Relaxed structures: SnGe

In SnGe at 4 GPa, every Sn atom was replaced by Ti or Ta. Each began in the structure of SnGe, and the atoms and the lattice relaxed at 4 GPa within its symmetry.

TiGe (F-43m), at 4 GPa, relaxed in PBEsol (VASP):
{"group": "F-43m", "cell": {"a": 5.657}, "sites": [["Ge", "4d", 0.25, 0.25, 0.75], ["Ti", "4a", 0, 0, 0]]}

TaGe (F-43m), at 4 GPa, relaxed in PBEsol (VASP):
{"group": "F-43m", "cell": {"a": 5.706}, "sites": [["Ge", "4d", 0.25, 0.25, 0.75], ["Ta", "4a", 0, 0, 0]]}
